Relaxed structures: Co5NiAl6

In Co5NiAl6, a fraction x of the Co atoms was replaced by Cu. Every composition used one cell of 12 atoms with 5 of these sites, and the atoms and the lattice relaxed.

Co5NiAl6 (P2/m), relaxed in r2SCAN (VASP):
{"group": "P2/m", "cell": {"a": 6.349, "b": 2.82, "c": 8.014, "beta": 108.73}, "sites": [["Al", "2m", 0.0007, 0, 0.2481], ["Al", "2m", 0.3345, 0, 0.0832], ["Al", "2m", 0.3358, 0, 0.584], ["Co", "1b", 0, 0.5, 0], ["Co", "2n", 0.3315, 0.5, 0.833], ["Co", "2n", 0.3337, 0.5, 0.3328], ["Ni", "1f", 0, 0.5, 0.5]]}

Co5NiAl6 (P2/m), relaxed in PBEsol (VASP):
{"group": "P2/m", "cell": {"a": 6.364, "b": 2.819, "c": 8.024, "beta": 109.01}, "sites": [["Al", "2m", 0.0009, 0, 0.2479], ["Al", "2m", 0.3346, 0, 0.0832], ["Al", "2m", 0.3363, 0, 0.584], ["Co", "1b", 0, 0.5, 0], ["Co", "2n", 0.331, 0.5, 0.8326], ["Co", "2n", 0.3333, 0.5, 0.3328], ["Ni", "1f", 0, 0.5, 0.5]]}

Co5NiAl6 (P2/m), relaxed in SG4 (VASP):
{"group": "P2/m", "cell": {"a": 6.366, "b": 2.821, "c": 8.028, "beta": 108.95}, "sites": [["Al", "2m", 0.0008, 0, 0.2479], ["Al", "2m", 0.3345, 0, 0.0832], ["Al", "2m", 0.3363, 0, 0.584], ["Co", "1b", 0, 0.5, 0], ["Co", "2n", 0.3311, 0.5, 0.8326], ["Co", "2n", 0.3333, 0.5, 0.3328], ["Ni", "1f", 0, 0.5, 0.5]]}

Co3Cu2NiAl6 (Pm), relaxed in PBEsol (VASP):
{"group": "Pm", "cell": {"a": 6.457, "b": 2.837, "c": 8.168, "beta": 107.99}, "sites": [["Al", "1a", 0.3327, 0, 0.0835], ["Al", "1a", 0.3371, 0, 0.5847], ["Al", "1a", 0.6757, 0, 0.4195], ["Al", "1a", 0.6792, 0, 0.9199], ["Al", "1a", 0.9868, 0, 0.2437], ["Al", "1a", 0.9886, 0, 0.7487], ["Co", "1b", 0.0046, 0.5, 0.0005], ["Co", "1b", 0.6608, 0.5, 0.1655], ["Co", "1b", 0.6643, 0.5, 0.6667], ["Cu", "1b", 0.3318, 0.5, 0.3331], ["Cu", "1b", 0.3348, 0.5, 0.8345], ["Ni", "1b", 0.0035, 0.5, 0.4997]]}

Co3Cu2NiAl6 (Pm), relaxed in SG4 (VASP):
{"group": "Pm", "cell": {"a": 6.46, "b": 2.838, "c": 8.174, "beta": 107.96}, "sites": [["Al", "1a", 0.3326, 0, 0.0835], ["Al", "1a", 0.3371, 0, 0.5847], ["Al", "1a", 0.6756, 0, 0.4196], ["Al", "1a", 0.679, 0, 0.9199], ["Al", "1a", 0.9869, 0, 0.2437], ["Al", "1a", 0.9888, 0, 0.7486], ["Co", "1b", 0.0044, 0.5, 0.0004], ["Co", "1b", 0.6609, 0.5, 0.1655], ["Co", "1b", 0.6645, 0.5, 0.6669], ["Cu", "1b", 0.3318, 0.5, 0.3331], ["Cu", "1b", 0.3348, 0.5, 0.8346], ["Ni", "1b", 0.0033, 0.5, 0.4996]]}

Co2Cu3NiAl6 (Pm), relaxed in PBEsol (VASP):
{"group": "Pm", "cell": {"a": 6.504, "b": 2.859, "c": 8.226, "beta": 108.02}, "sites": [["Al", "1a", 0.0005, 0, 0.2481], ["Al", "1a", 0.3167, 0, 0.0787], ["Al", "1a", 0.3385, 0, 0.5846], ["Al", "1a", 0.6747, 0, 0.91], ["Al", "1a", 0.6809, 0, 0.4291], ["Al", "1a", 0.9882, 0, 0.7495], ["Co", "1b", 0.6651, 0.5, 0.6664], ["Co", "1b", 0.9937, 0.5, 0.9993], ["Cu", "1b", 0.3313, 0.5, 0.8328], ["Cu", "1b", 0.3414, 0.5, 0.3352], ["Cu", "1b", 0.6617, 0.5, 0.1649], ["Ni", "1b", 0.0075, 0.5, 0.5014]]}

Co2Cu3NiAl6 (Pm), relaxed in SG4 (VASP):
{"group": "Pm", "cell": {"a": 6.509, "b": 2.86, "c": 8.23, "beta": 108.05}, "sites": [["Al", "1a", 0.0005, 0, 0.2482], ["Al", "1a", 0.3168, 0, 0.0787], ["Al", "1a", 0.3386, 0, 0.5846], ["Al", "1a", 0.6746, 0, 0.91], ["Al", "1a", 0.6808, 0, 0.4289], ["Al", "1a", 0.9883, 0, 0.7496], ["Co", "1b", 0.6653, 0.5, 0.6664], ["Co", "1b", 0.9936, 0.5, 0.9992], ["Cu", "1b", 0.3312, 0.5, 0.8329], ["Cu", "1b", 0.3413, 0.5, 0.3351], ["Cu", "1b", 0.6617, 0.5, 0.1649], ["Ni", "1b", 0.0074, 0.5, 0.5014]]}

CoCu4NiAl6 (P2/m), relaxed in r2SCAN (VASP):
{"group": "P2/m", "cell": {"a": 6.477, "b": 2.948, "c": 8.192, "beta": 108.49}, "sites": [["Al", "2m", 0.0012, 0, 0.7532], ["Al", "2m", 0.3199, 0, 0.0801], ["Al", "2m", 0.3243, 0, 0.5814], ["Co", "1b", 0, 0.5, 0], ["Cu", "2n", 0.3345, 0.5, 0.3337], ["Cu", "2n", 0.3387, 0.5, 0.8352], ["Ni", "1f", 0, 0.5, 0.5]]}

CoCu4NiAl6 (P2/m), relaxed in PBEsol (VASP):
{"group": "P2/m", "cell": {"a": 6.476, "b": 2.952, "c": 8.189, "beta": 108.51}, "sites": [["Al", "2m", 0.001, 0, 0.7534], ["Al", "2m", 0.3198, 0, 0.08], ["Al", "2m", 0.3242, 0, 0.5813], ["Co", "1b", 0, 0.5, 0], ["Cu", "2n", 0.3351, 0.5, 0.3339], ["Cu", "2n", 0.3388, 0.5, 0.835], ["Ni", "1f", 0, 0.5, 0.5]]}

CoCu4NiAl6 (P2/m), relaxed in SG4 (VASP):
{"group": "P2/m", "cell": {"a": 6.48, "b": 2.953, "c": 8.194, "beta": 108.5}, "sites": [["Al", "2m", 0.001, 0, 0.7534], ["Al", "2m", 0.3198, 0, 0.0801], ["Al", "2m", 0.3243, 0, 0.5814], ["Co", "1b", 0, 0.5, 0], ["Cu", "2n", 0.3351, 0.5, 0.3339], ["Cu", "2n", 0.3388, 0.5, 0.835], ["Ni", "1f", 0, 0.5, 0.5]]}

Cu5NiAl6 (P2/m), relaxed in PBEsol (VASP):
{"group": "P2/m", "cell": {"a": 6.577, "b": 2.876, "c": 8.461, "beta": 107.79}, "sites": [["Al", "2m", 0.0046, 0, 0.2579], ["Al", "2m", 0.3232, 0, 0.596], ["Al", "2m", 0.336, 0, 0.1003], ["Cu", "1b", 0, 0.5, 0], ["Cu", "2n", 0.3295, 0.5, 0.8528], ["Cu", "2n", 0.3401, 0.5, 0.3534], ["Ni", "1f", 0, 0.5, 0.5]]}
